Relaxed structures from a DFT study of interstitial Mo in MgAl2O4 (Fd-3m)

They can include metastable forms and reference structures, such as a clean host or a free molecule. Learned potentials proposed many of the starting structures, and made any amorphous part.

A periodic cell (Al24Mg12MoO48, charge +4, atomic moments summing to 1.9 μB), relaxed in r2SCAN:
85
Lattice="-8.0847 -4.0424 4.0424 -4.0424 4.0424 8.0847 -4.0424 8.0847 -4.0424" pbc="T T T"
Al -4.03 6.094 -2.04
O -6.033 6.211 -1.946
O -9.958 3.94 -0.106
O -4.164 6.218 -0.137
O -6.081 7.963 -0.13
Al -2.066 2.085 0.019
Al -8.067 3.979 0.015
Al -5.984 6.006 0.011
O -3.997 1.928 0.135
O -6.182 4.165 0.098
O -7.959 6.028 0.08
Mg -7.056 0.998 1.039
Mg -11.076 5.085 0.98
O -10.24 1.941 1.888
O -2.199 1.933 1.936
O -7.973 4.14 1.894
O -6.184 5.948 1.894
Mg -7.707 9.97 1.865
Al -10.114 0.026 2.038
O -4.014 0.108 2.045
Al -1.949 0.068 1.989
Al -4.076 2.132 1.973
Al -6.071 4.055 2.024
O -8.128 8.001 2.002
O -12.249 3.958 2.117
Al -8.066 5.976 2.074
O -9.943 6.176 2.112
Mg -4.435 -1.861 2.183
O -8.215 -0.073 2.168
O -5.958 2.162 2.154
O -4.169 3.969 2.154
Mg -9.093 3.01 3.028
Mg -5.087 7.113 3.008
O -10.039 -0.078 3.949
O -5.959 3.944 3.949
O -8.145 6.181 3.913
O -9.883 7.924 3.857
O -8.233 -1.903 3.956
Al -8.142 -0.003 4.047
Mo -4.05 0.01 4.044
Al -6.159 2.104 4.037
O -4.184 2.08 3.966
Al -12.084 4.07 4.043
Al -4.075 4.131 4.033
Al -10.076 6.025 4.03
O -7.987 10.005 3.997
O -10.188 4.146 4.142
O -11.994 5.97 4.134
Al -8.032 8.051 4.099
O -6.061 0.147 4.177
O -7.979 1.891 4.186
O -6.178 8.221 4.161
Mg -10.937 8.965 4.929
Mg -11.135 1.057 5.062
Mg -7.071 5.067 5.072
O -12.012 4.14 5.922
O -10.209 5.967 5.926
O -8.011 8.247 5.946
O -7.977 0.11 5.974
O -6.109 1.898 5.993
O -3.964 3.99 5.957
Al -12.116 6.03 6.041
Al -6.15 -0.044 6.1
Al -8.113 2.015 6.088
Al -10.113 4.041 6.053
O -9.987 2.127 6.203
O -8.173 3.904 6.187
O -13.961 6.227 6.182
O -5.976 6.185 6.207
O -12.221 8.162 6.175
Mg -9.15 -1.018 7.11
Mg -9.113 7.083 7.062
Mg -5.247 3.186 7.203
O -12.183 6.173 7.948
O -10.007 3.931 7.972
Al -8.153 4.1 8.034
Al -10.199 2.029 8.066
O -8.198 2.146 8.136
Al -14.071 6.081 8.109
O -10.269 0.127 8.196
O -12.088 1.937 8.227
O -6.302 4.228 8.275
O -10.309 1.882 9.993
Al -10.114 0.012 10.109
Al -12.153 2.08 10.134

A periodic cell (Al24Mg12MoO48, charge +2, atomic moments summing to 1.8 μB), relaxed in r2SCAN:
85
Lattice="-8.0847 -4.0424 4.0424 -4.0424 4.0424 8.0847 -4.0424 8.0847 -4.0424" pbc="T T T"
Al -4.026 6.076 -2.042
O -6.027 6.193 -1.92
O -9.973 3.961 -0.082
O -4.142 6.188 -0.139
O -5.947 7.965 -0.137
Al -2.034 2.049 -0.016
Al -8.074 4.029 0.044
Al -5.992 6.016 0.001
O -3.953 1.926 0.093
O -6.161 4.173 0.13
O -7.938 5.971 0.135
Mg -7.067 1.006 1.043
Mg -11.108 5.103 0.976
Mg -6.353 8.557 1.737
O -3.904 0.143 1.886
Al -1.962 0.052 1.945
O -10.205 1.909 1.895
O -2.155 1.928 1.887
O -7.964 4.168 1.933
O -6.174 6.056 1.916
Al -10.101 0.012 2.036
Al -4.07 2.103 1.971
Al -6.061 4.056 2.044
O -8.221 -0.102 2.123
O -5.984 2.17 2.125
O -12.225 3.945 2.112
O -4.171 3.981 2.134
Al -8.114 6.013 2.087
O -10.001 6.158 2.153
O -8.212 7.936 2.156
Mg -4.495 -1.72 2.31
Mg -9.11 3.038 3.036
Mg -4.961 6.966 3.146
O -8.224 -1.889 3.939
O -10.019 -0.093 3.927
O -4.237 2.159 3.878
O -5.98 3.966 3.944
O -9.957 7.925 3.919
Al -8.107 0.005 4.044
Al -12.094 4.062 4.011
O -8.189 6.158 3.961
O -6.182 8.229 4.011
Mo -4.098 0.064 4.052
Al -6.155 2.09 4.055
Al -4.052 4.014 4.078
Al -10.102 6.039 4.051
Al -8.091 8.075 4.076
O -6.216 0.177 4.228
O -8.025 1.921 4.172
O -10.231 4.14 4.189
O -12.01 5.973 4.168
O -7.985 9.998 4.159
Mg -11.003 9.027 4.94
Mg -11.111 1.02 5.05
Mg -7.087 5.043 5.098
O -12.161 4.172 5.946
O -7.97 8.205 5.945
O -8.025 0.115 5.999
O -6.239 1.919 6.012
O -3.964 4.135 5.977
O -10.236 5.953 5.968
Al -6.144 -0.006 6.102
Al -8.127 2.017 6.078
Al -10.131 4.04 6.09
Al -12.097 6.139 6.079
O -10.026 2.133 6.209
O -8.224 3.914 6.192
O -5.97 6.202 6.159
O -13.973 6.263 6.214
O -12.22 8.142 6.199
Mg -9.148 -1.038 7.1
Mg -5.06 3.017 7.066
Mg -9.102 7.087 7.072
O -10.034 3.931 7.974
Al -8.105 4.083 8.049
O -12.202 6.209 7.98
Al -10.162 1.996 8.089
O -8.236 2.15 8.13
Al -14.132 6.128 8.118
O -10.235 0.093 8.209
O -12.014 1.855 8.248
O -6.189 4.168 8.164
O -10.286 1.877 9.997
Al -10.173 -0.008 10.111
Al -12.139 2.018 10.139

A periodic cell (Al24Mg12MoO48), relaxed in r2SCAN:
85
Lattice="-8.0847 -4.0424 4.0424 -4.0424 4.0424 8.0847 -4.0424 8.0847 -4.0424" pbc="T T T"
Al -4.045 6.045 -1.995
Al -6.067 8.03 -2.049
O -5.959 6.147 -1.929
O -5.972 7.929 -0.151
O -10.016 3.927 -0.085
O -4.168 6.151 -0.119
Al -1.995 2.007 0.001
Al -8.098 4.02 -0.006
O -6.192 4.099 0.032
Al -6.079 6.024 -0.032
O -3.9 1.906 0.102
O -7.972 5.881 0.072
Mg -6.346 9.754 0.339
Mg -7.109 0.984 1.008
Mg -11.169 4.996 1.003
Mo -8.491 8.791 1.333
O -6.085 5.827 1.816
O -3.932 0.103 1.87
Al -6.043 4.036 1.918
O -7.987 4.161 1.893
O -10.238 1.931 1.983
O -2.133 1.895 2.009
Al -4.078 2.021 1.971
O -5.982 2.18 2.037
Al -8.039 6.049 2.001
O -8.204 -0.115 2.144
Al -10.102 0.015 2.086
O -12.256 3.908 2.145
O -4.128 3.915 2.086
O -10.144 6.024 2.272
Al -10.32 7.83 2.277
O -7.359 7.749 2.379
Mg -9.168 3.126 3.006
Mg -5.25 7.118 2.984
Mg -5.023 -0.966 3.09
O -5.989 4.015 3.827
O -6.212 0.302 3.933
Al -6.241 2.164 3.906
O -4.198 2.207 3.857
O -8.17 -1.879 3.961
O -9.977 -0.123 3.98
Al -8.062 0.054 3.986
Al -4.101 4.109 4.003
O -8.241 6.129 3.978
O -8.096 1.977 4.104
Al -12.168 3.991 4.055
Al -10.102 5.973 4.147
O -10.127 7.843 4.085
Al -8.035 8.073 4.089
O -10.293 4.128 4.215
O -12.247 5.93 4.183
O -7.965 9.993 4.235
O -6.088 8.228 4.325
Mg -11.127 1.029 5.044
Mg -7.058 5.038 5.08
Mg -11.175 9.099 5.109
O -6.226 2.185 5.769
O -7.952 0.189 5.898
O -3.947 4.198 5.942
Al -8.077 2.113 6.012
O -12.077 4.132 5.98
O -10.291 5.908 5.996
O -7.976 8.168 5.985
Al -10.179 4.01 6.116
Al -12.175 6.051 6.117
O -9.997 2.112 6.191
O -8.256 3.98 6.18
O -14.071 6.198 6.217
O -5.947 6.168 6.202
O -12.281 7.957 6.183
Mg -9.05 -0.878 6.946
Mg -5.003 2.964 7.041
Mg -9.102 7.026 7.052
O -8.181 2.118 7.938
O -10.004 3.919 7.997
O -12.263 6.17 7.999
Al -10.116 2.025 8.093
Al -8.079 4.036 8.076
Al -14.161 6.053 8.137
O -10.238 0.026 8.191
O -12.033 1.94 8.16
O -6.139 4.146 8.189
O -10.199 1.916 9.99
Al -12.131 2.04 10.096
Al -10.134 0.019 10.154

A periodic cell (Al24Mg12MoO48, atomic moments summing to 1.7 μB), relaxed in r2SCAN:
85
Lattice="-8.0847 -4.0424 4.0424 -4.0424 4.0424 8.0847 -4.0424 8.0847 -4.0424" pbc="T T T"
Al -4.06 6.038 -2.031
O -5.956 6.141 -1.956
O -5.936 7.9 -0.203
O -10.005 3.957 -0.077
Al -6.062 6.035 -0.054
O -4.154 6.146 -0.14
Al -1.999 2.022 -0.011
Al -8.098 4.054 0.006
O -6.191 4.138 0.034
O -3.91 1.915 0.09
O -7.971 5.953 0.073
Mg -6.51 9.442 0.679
Mg -7.085 1.001 1.017
Mg -11.196 4.991 0.984
Mo -8.792 8.705 1.362
O -6.103 5.871 1.818
O -3.921 0.115 1.871
O -10.253 1.946 1.943
O -2.113 1.89 1.904
Al -6.021 4.071 1.917
O -7.975 4.196 1.894
Al -2.015 -0.042 1.968
Al -4.033 2.044 1.975
O -5.956 2.213 2.034
Al -8.016 6.104 1.991
O -8.209 -0.099 2.129
Al -10.097 0.021 2.071
O -12.256 3.883 2.108
O -4.111 3.947 2.071
O -7.283 7.947 2.248
O -10.257 5.873 2.383
Al -10.458 7.625 2.407
Mg -5.051 -0.979 3.013
Mg -9.166 3.129 2.984
Mg -5.218 7.121 2.991
O -4.09 2.219 3.843
O -5.961 4.025 3.82
O -8.162 -1.871 3.931
O -9.98 -0.108 3.949
O -6.221 0.329 3.866
Al -6.236 2.197 3.88
O -8.182 6.162 3.923
Al -8.071 0.048 3.988
Al -12.146 3.994 4.037
Al -4.053 4.099 3.996
O -8.094 1.971 4.107
Al -7.996 8.057 4.067
O -12.245 5.903 4.228
Al -10.064 5.911 4.209
O -10.128 7.776 4.161
O -7.995 9.959 4.15
O -10.266 4.083 4.257
O -6.095 8.226 4.306
Mg -11.102 1.044 5.03
Mg -7.044 5.03 5.072
Mg -11.168 9.097 5.094
O -6.231 2.2 5.753
O -8.019 0.132 5.934
O -3.934 4.198 5.939
Al -8.079 2.09 6.024
O -12.073 4.134 5.989
O -10.259 5.885 6.034
O -7.969 8.169 5.961
Al -10.179 3.99 6.142
Al -12.148 6.072 6.127
O -9.991 2.112 6.202
O -8.249 3.977 6.174
O -5.948 6.172 6.188
O -12.258 7.991 6.205
O -14.019 6.262 6.271
Mg -9.153 -0.967 7.03
Mg -5.03 3.031 7.028
Mg -9.098 7.056 7.061
O -8.164 2.13 7.941
O -9.994 3.914 8.013
O -12.241 6.194 8.018
Al -10.108 2.02 8.093
Al -8.075 4.049 8.068
Al -14.147 6.071 8.132
O -10.216 0.11 8.209
O -12.036 1.946 8.161
O -6.149 4.153 8.163
O -10.209 1.931 9.988
Al -10.115 0.043 10.148
Al -12.133 2.049 10.079

A periodic cell (Al24Mg12MoO48, charge -2), relaxed in r2SCAN:
85
Lattice="-8.0847 -4.0424 4.0424 -4.0424 4.0424 8.0847 -4.0424 8.0847 -4.0424" pbc="T T T"
Al -6.046 8.015 -2.093
Al -2.047 4.05 -2.006
Al -4.037 6.027 -2.044
O -5.925 6.102 -2
O -5.941 7.831 -0.256
O -4.127 6.12 -0.151
Al -6.022 5.989 -0.09
Al -2.002 2.002 -0.027
O -9.968 4.003 -0.018
Al -8.066 4.053 0.029
O -6.138 4.088 0.042
O -7.877 5.889 -0.006
O -3.908 1.909 0.091
Mg -6.422 9.344 0.768
Mg -11.236 5.003 0.978
Mg -7.068 0.994 1.07
Mo -8.782 8.722 1.376
O -6.044 5.846 1.794
O -3.912 0.101 1.867
O -2.073 1.879 1.869
Al -5.994 4.062 1.927
O -7.948 4.233 1.901
Al -7.957 6.259 1.908
O -10.218 1.934 1.979
Al -3.986 2.026 2.01
O -8.248 -0.113 2.111
O -5.917 2.212 2.058
O -12.253 3.86 2.109
O -4.071 3.928 2.091
O -7.055 7.981 2.111
Al -10.418 7.655 2.437
O -10.537 5.89 2.461
Mg -9.18 3.193 2.965
Mg -5.233 7.128 2.981
Mg -5.023 -0.936 3.15
O -6.307 0.352 3.813
O -5.921 4.007 3.823
Al -7.982 8.174 3.841
O -8.189 -1.875 3.903
O -10.014 -0.127 3.92
Al -6.271 2.173 3.9
O -3.958 2.2 3.871
O -8.19 6.194 3.898
Al -8.105 0.059 3.989
Al -12.164 3.984 4.028
Al -4.004 4.068 4.018
O -8.151 2.005 4.081
Al -10.047 5.932 4.195
O -10.52 7.663 4.204
O -7.896 10.08 4.209
O -10.287 4.1 4.263
O -12.482 5.798 4.323
O -6.096 8.257 4.28
Mg -11.084 1.032 5.038
Mg -7.056 5.019 5.038
Mg -11.236 9.117 5.117
O -6.31 2.263 5.723
O -8.055 0.162 5.903
O -7.986 8.179 5.892
Al -8.109 2.085 6.011
O -12.054 4.106 6.024
O -3.923 4.198 5.96
O -10.277 5.874 6.035
Al -12.165 6.074 6.145
Al -14.147 8.144 6.145
O -10.01 2.126 6.211
Al -10.193 3.997 6.15
O -8.279 4.001 6.169
O -5.967 6.157 6.164
O -12.267 7.984 6.249
O -14.032 6.305 6.339
Mg -5.019 2.915 6.998
Mg -9.072 7.044 7.009
Mg -9.087 -0.999 7.067
O -8.182 2.158 7.937
O -10 3.924 8.029
Al -10.106 2.034 8.116
Al -8.077 4.051 8.065
O -6.144 4.124 8.138
O -12.214 6.194 8.056
O -10.171 0.147 8.227
O -12.032 1.938 8.172
Al -14.116 6.113 8.176
O -10.194 1.957 10.027
Al -12.136 2.047 10.079

A periodic cell (Al24Mg12MoO48, charge -4), relaxed in r2SCAN:
85
Lattice="-8.0847 -4.0424 4.0424 -4.0424 4.0424 8.0847 -4.0424 8.0847 -4.0424" pbc="T T T"
Al -6.065 8.031 -2.051
O -5.913 6.098 -2.029
Al -4.016 6.085 -2.05
O -5.976 7.754 -0.251
O -4.089 6.122 -0.184
Al -6.019 5.952 -0.076
Al -2.031 2.014 0.001
O -9.875 4.017 -0.033
Al -8.003 4.044 0.021
O -6.113 4.081 -0.001
O -3.913 1.918 0.124
O -7.895 5.906 0.063
Mg -6.47 9.2 0.841
Mg -11.202 4.968 0.932
Mg -7.03 0.936 1.278
O -5.835 5.789 1.744
Mo -8.78 9.098 1.769
O -3.912 0.12 1.922
O -2.044 1.9 1.904
Al -5.935 4.053 1.949
O -7.858 4.203 1.902
Al -8.116 6.279 1.898
O -8.432 -0.195 1.996
O -10.19 1.938 2.008
O -5.811 2.256 2.034
Al -3.942 2.04 2.057
O -3.955 3.903 2.128
O -7.073 7.771 2.131
O -12.25 3.95 2.163
O -10.052 5.827 2.206
Al -10.454 7.704 2.225
Mg -9.147 3.228 2.96
Mg -5.259 7.088 3.011
Mg -5.036 -0.797 3.32
O -6.554 0.343 3.251
O -5.833 3.977 3.795
Al -7.959 8.157 3.848
O -8.225 -1.899 3.899
O -10.085 -0.131 3.882
Al -8.196 0.074 3.889
O -3.885 2.171 3.937
O -11.068 7.38 3.873
Al -6.188 2.012 3.955
Al -3.968 4.043 4.033
O -8.174 6.135 3.95
O -8.144 2.039 4.098
Al -12.201 3.948 4.07
Al -10.003 5.942 4.086
O -10.325 4.141 4.228
O -6.146 8.293 4.264
O -7.799 10.324 4.262
O -12.653 5.668 4.369
Mg -11.049 9.008 4.903
Mg -11.077 1.051 5.058
Mg -7.004 4.811 5.075
O -8.147 0.157 5.764
O -6.392 2.636 5.759
O -10.299 5.938 5.948
O -8.031 8.21 5.872
Al -8.118 2.118 6.013
O -3.902 4.184 5.989
O -12.046 4.086 6.07
Al -12.176 6.067 6.131
Al -6.172 8.053 6.051
Al -14.098 8.161 6.145
O -10.019 2.161 6.225
Al -10.215 4.035 6.172
O -8.373 4.069 6.225
O -6.04 6.084 6.18
O -12.196 7.989 6.213
O -14.032 6.291 6.356
Mg -9.056 6.999 7.004
Mg -8.991 -0.988 7.166
Mg -5.086 3.055 7.152
O -8.182 2.166 7.947
O -10.029 3.943 8.071
Al -8.122 4.064 8.122
O -12.169 6.169 8.075
O -12.02 1.914 8.19
Al -10.098 2.048 8.156
O -6.199 4.169 8.215
Al -14.072 6.139 8.199
O -10.142 0.167 8.256
Al -12.161 2.021 10.077
O -10.197 1.958 10.059

A periodic cell (Al24Mg12MoO48, charge -4, atomic moments summing to 1.3 μB), relaxed in r2SCAN:
85
Lattice="-8.0847 -4.0424 4.0424 -4.0424 4.0424 8.0847 -4.0424 8.0847 -4.0424" pbc="T T T"
Al -6.048 8.019 -2.078
Al -2.051 4.082 -2.016
O -5.914 6.093 -2.043
Al -4.002 6.09 -2.026
O -6.01 7.773 -0.253
O -4.118 6.135 -0.151
Al -6.03 5.963 -0.099
Al -1.997 2.005 -0.022
O -9.916 4.045 -0.032
Al -8 4.034 -0.006
O -6.067 4.086 -0.028
O -7.877 5.856 0.023
O -3.893 1.901 0.096
Mg -6.56 9.241 0.857
Mg -11.158 5.093 1.047
Mg -7.073 1.036 1.105
O -7.767 4.075 1.838
O -5.955 5.825 1.754
O -3.916 0.102 1.89
O -2.082 1.883 1.877
Al -5.93 4.064 1.887
Al -8.108 6.239 1.896
O -10.176 1.979 2.011
Al -3.962 2.023 2.03
O -5.849 2.22 2.034
O -8.269 -0.1 2.094
O -4.009 3.923 2.096
O -12.245 3.933 2.169
Al -10.597 7.395 2.236
O -7.131 7.851 2.174
O -9.766 5.413 2.417
Mg -9.223 3.396 2.907
Mg -5.286 7.098 3.013
Mg -5.032 -0.915 3.227
O -6.378 0.433 3.734
O -5.876 4.039 3.792
Al -7.941 8.25 3.834
O -8.222 -1.889 3.861
O -10.053 -0.117 3.886
Al -6.313 2.236 3.867
O -3.984 2.192 3.896
Al -8.157 0.106 3.972
O -8.19 2.127 4.036
Al -3.982 4.065 4.027
O -10.967 7.294 3.956
Al -12.234 3.971 4.095
O -8.107 6.236 4.064
Al -9.895 5.876 4.185
O -6.076 8.325 4.283
O -7.813 10.228 4.273
O -10.372 4.097 4.353
O -12.717 5.682 4.377
Mg -11.069 8.979 4.906
Mg -11.05 1.062 5.048
Mg -7.008 4.948 5.082
Mo -4.908 0.682 5.519
O -6.372 2.414 5.692
O -8.234 0.291 5.824
O -7.977 8.247 5.9
Al -8.152 2.133 5.989
O -3.924 4.199 5.958
O -10.283 5.922 6.017
O -12.089 4.12 6.114
Al -12.205 6.074 6.103
Al -14.126 8.158 6.149
Al -10.241 4.033 6.205
O -8.327 4.044 6.204
O -5.983 6.17 6.154
O -12.222 7.995 6.193
O -10.054 2.186 6.253
O -14.063 6.317 6.359
Mg -5.009 2.896 7.035
Mg -9.004 7.024 6.982
Mg -9.01 -1.022 7.117
O -8.176 2.159 7.944
O -12.19 6.2 8.018
Al -10.096 2.043 8.141
O -10.004 3.948 8.074
Al -8.08 4.045 8.096
O -10.164 0.159 8.238
O -12.029 1.945 8.194
O -6.153 4.126 8.15
Al -14.083 6.176 8.198
O -10.198 1.973 10.044
Al -12.144 2.049 10.084

A periodic cell (Al24Mg12MoO48, charge +6), relaxed in r2SCAN:
85
Lattice="-8.0847 -4.0424 4.0424 -4.0424 4.0424 8.0847 -4.0424 8.0847 -4.0424" pbc="T T T"
Al -2.039 4.056 -1.986
Al -4.015 6.1 -2.033
O -6.079 6.248 -1.895
O -9.948 3.963 -0.083
O -4.189 6.267 -0.13
O -6.202 8.063 -0.099
Al -2.07 2.022 -0.04
Al -8.074 3.948 0.032
Al -6.007 6.053 -0.009
O -4.009 1.867 0.097
O -6.189 4.225 0.132
O -8.004 6.211 0.076
Mg -11.099 5.105 0.966
Mg -7.056 0.983 1.052
Mg -6.173 8.507 1.833
Al -1.935 0.054 1.936
O -10.219 1.903 1.888
O -2.247 1.891 1.901
Al -4.084 2.19 1.871
O -7.959 4.2 1.898
O -6.197 6.108 1.887
O -8.138 8.057 1.876
Al -6.067 4.103 2.033
O -4.044 0.06 2.129
O -12.252 3.984 2.143
Al -8.105 6.013 2.068
O -9.959 6.22 2.102
Mg -4.409 -1.928 2.188
O -8.234 -0.096 2.16
O -5.944 2.171 2.186
O -4.176 3.985 2.177
Mg -9.112 3.033 2.995
Mg -4.935 6.962 3.166
O -9.882 7.96 3.848
O -10.107 -0.113 3.95
O -5.948 3.979 3.948
O -8.152 6.236 3.893
O -8.261 -1.892 3.965
Al -8.268 -0.019 4.038
Mo -4.207 0.173 4.015
O -4.152 1.997 3.973
Al -6.274 2.203 4.046
Al -12.004 4.1 4.001
Al -10.067 6.051 4.038
O -6.203 8.237 3.966
O -6.027 0.077 4.122
O -8.037 1.858 4.129
Al -4.038 4.114 4.103
O -11.98 5.993 4.133
Al -8.061 8.111 4.146
O -10.181 4.161 4.159
O -8.008 10.01 4.163
Mg -10.918 9.008 4.926
Mg -11.152 1.069 5.049
Mg -7.1 5.092 5.073
O -8.025 0.089 5.931
O -6.234 1.864 5.907
O -12.166 4.172 5.907
O -10.212 5.964 5.935
O -3.986 4.128 5.974
O -7.994 8.226 5.971
Al -6.219 -0.019 6.132
Al -8.166 1.999 6.056
O -8.201 3.885 6.129
Al -10.117 4.049 6.069
Al -12.076 6.157 6.054
O -10.029 2.136 6.204
O -5.986 6.207 6.165
O -13.962 6.268 6.196
O -12.173 8.15 6.203
Mg -9.175 -1.05 7.086
Mg -5.098 3.009 7.054
Mg -9.13 7.094 7.078
Al -8.124 4.05 7.947
O -10.003 3.926 7.965
O -12.186 6.174 7.97
Al -10.157 2.003 8.094
O -8.205 2.134 8.12
Al -14.135 6.133 8.108
O -10.253 0.089 8.204
O -6.263 4.139 8.203
O -12 1.889 8.278
O -10.271 1.876 10.016
Al -10.199 -0.02 10.115
Al -12.135 2.028 10.162

A periodic cell (Al24Mg12MoO48, charge -3, atomic moments summing to 0.8 μB), relaxed in r2SCAN:
85
Lattice="-8.0847 -4.0424 4.0424 -4.0424 4.0424 8.0847 -4.0424 8.0847 -4.0424" pbc="T T T"
Al -6.045 8.013 -2.08
Al -2.052 4.05 -2.004
Al -4.01 6.038 -2.037
O -5.901 6.086 -2.024
O -5.956 7.789 -0.251
O -4.109 6.11 -0.151
O -7.832 5.851 -0.063
Al -6.001 5.957 -0.114
Al -1.992 1.999 -0.017
O -9.934 4.016 -0.013
Al -8.037 4.044 0.019
O -6.101 4.064 0.027
O -3.894 1.908 0.101
Mg -6.478 9.287 0.811
Mg -11.255 4.968 0.957
Mg -7.057 0.99 1.099
O -6.008 5.84 1.761
Al -7.949 6.33 1.829
O -3.907 0.104 1.872
O -2.056 1.889 1.888
Al -5.982 4.071 1.915
O -7.92 4.23 1.882
O -10.187 1.939 2.01
Al -3.969 2.03 2.023
O -5.902 2.231 2.046
O -8.26 -0.124 2.104
O -12.262 3.861 2.137
O -4.048 3.928 2.1
O -7.026 7.936 2.165
O -10.557 5.838 2.443
Al -10.459 7.614 2.399
Mg -9.179 3.244 2.959
Mg -5.253 7.122 2.989
Mg -5 -0.924 3.208
O -6.34 0.387 3.745
O -5.911 4.034 3.803
Al -7.952 8.25 3.777
O -8.188 -1.876 3.899
O -10.025 -0.132 3.912
Al -6.284 2.202 3.884
O -3.987 2.201 3.882
O -8.221 6.195 3.912
Al -8.118 0.073 3.973
Al -3.995 4.068 4.027
O -8.168 2.033 4.069
Al -12.183 3.967 4.05
O -10.825 7.562 4.119
Al -10.049 5.933 4.174
O -10.302 4.101 4.278
O -6.077 8.282 4.297
O -7.826 10.168 4.252
O -12.574 5.723 4.359
Mg -11.066 1.032 5.047
Mg -7.065 5.015 5.031
Mg -11.216 9.098 5.092
Mo -4.802 0.658 5.429
O -6.343 2.347 5.699
O -8.098 0.172 5.855
O -7.983 8.197 5.891
Al -8.115 2.095 6.004
O -3.917 4.197 5.972
O -10.284 5.892 6.02
O -12.042 4.091 6.061
Al -12.176 6.066 6.137
O -10.009 2.137 6.224
Al -10.196 4.009 6.162
O -8.297 4.025 6.181
O -5.973 6.15 6.164
O -12.26 7.974 6.248
Al -14.136 8.14 6.152
O -14.031 6.3 6.359
Mg -5.005 2.868 7.009
Mg -9.042 7.025 6.994
Mg -9.008 -1.004 7.133
O -8.177 2.165 7.938
O -9.995 3.932 8.044
Al -10.098 2.038 8.131
Al -8.069 4.051 8.074
O -6.133 4.122 8.148
O -12.191 6.19 8.062
O -10.162 0.15 8.235
O -12.025 1.938 8.178
Al -14.081 6.133 8.201
O -10.186 1.962 10.041
Al -12.135 2.041 10.081

A periodic cell (Al24Mg12MoO48, charge -1, atomic moments summing to 0.9 μB), relaxed in r2SCAN:
85
Lattice="-8.0847 -4.0424 4.0424 -4.0424 4.0424 8.0847 -4.0424 8.0847 -4.0424" pbc="T T T"
Al -6.052 8.027 -2.086
Al -4.042 6.038 -2.037
O -5.936 6.121 -1.984
O -5.94 7.853 -0.239
Al -6.036 6 -0.077
O -4.137 6.128 -0.148
Al -2.007 2.014 -0.021
O -9.983 3.991 -0.045
Al -8.08 4.054 0.015
O -6.162 4.099 0.039
O -7.915 5.911 0.023
O -3.916 1.913 0.09
Mg -6.43 9.382 0.726
Mg -7.081 0.996 1.036
Mg -11.221 5 0.982
Mo -8.727 8.701 1.394
O -6.057 5.837 1.801
O -3.922 0.104 1.868
O -2.1 1.884 1.89
Al -6.01 4.05 1.927
O -7.962 4.222 1.9
Al -7.964 6.181 1.945
O -10.226 1.941 1.971
Al -4.014 2.026 1.997
O -8.224 -0.104 2.127
Al -10.116 0.018 2.052
O -5.942 2.195 2.058
O -12.254 3.877 2.113
O -4.094 3.923 2.09
O -7.101 7.952 2.149
O -10.407 5.912 2.406
Al -10.431 7.678 2.423
Mg -9.162 3.16 2.982
Mg -5.24 7.131 2.978
Mg -5.034 -0.96 3.079
O -5.948 4.002 3.833
O -8.186 -1.876 3.916
O -10 -0.117 3.936
O -6.253 0.31 3.883
Al -6.241 2.163 3.905
O -4.044 2.195 3.873
O -8.194 6.201 3.893
Al -7.995 8.142 3.934
Al -8.087 0.049 3.994
Al -12.157 3.983 4.031
Al -4.035 4.08 4.013
O -8.108 1.984 4.097
O -10.278 4.101 4.249
Al -10.071 5.933 4.188
O -10.364 7.721 4.194
O -7.927 10.055 4.194
O -12.388 5.842 4.279
O -6.094 8.256 4.293
Mg -11.101 1.03 5.04
Mg -7.061 5.043 5.042
Mg -11.219 9.117 5.114
O -6.258 2.197 5.76
O -8.035 0.15 5.922
O -7.981 8.18 5.907
Al -8.092 2.086 6.018
O -12.064 4.118 6.003
O -3.933 4.198 5.951
O -10.273 5.877 6.026
Al -10.187 3.995 6.136
Al -12.159 6.075 6.138
Al -14.154 8.139 6.127
O -10.002 2.12 6.2
O -8.26 3.987 6.163
O -5.964 6.169 6.172
O -12.267 7.986 6.226
O -14.033 6.291 6.309
Mg -9.124 -0.982 7.046
Mg -5.027 2.982 7.024
Mg -9.085 7.051 7.019
O -8.182 2.149 7.937
O -10.001 3.921 8.012
O -12.226 6.197 8.038
Al -10.115 2.029 8.1
Al -8.082 4.052 8.063
O -10.201 0.127 8.216
O -12.042 1.942 8.165
O -6.153 4.141 8.151
Al -14.127 6.105 8.161
O -10.205 1.946 10.006
Al -12.14 2.05 10.079
